Relaxed structures: Mn2Fe3Ni2

In Mn2Fe3Ni2, every Ni atom was replaced by Co or Pd. Each began in the structure of Mn2Fe3Ni2, and the atoms and the lattice relaxed within its symmetry.

Mn2Fe3Pd2 (I4mm), held on the lattice of Mn2Fe3Ni2, spin-polarized, relaxed in PBEsol:
{"group": "I4mm", "cell": {"a": 2.435, "c": 24.614}, "sites": [["Fe", "2a", 0, 0, 0.4171], ["Fe", "2a", 0, 0, 0.7183], ["Fe", "2a", 0, 0, 0.8515], ["Mn", "2a", 0, 0, 0.1551], ["Mn", "2a", 0, 0, 0.286], ["Pd", "2a", 0, 0, 0.5791], ["Pd", "2a", 0, 0, 0.9931]]}
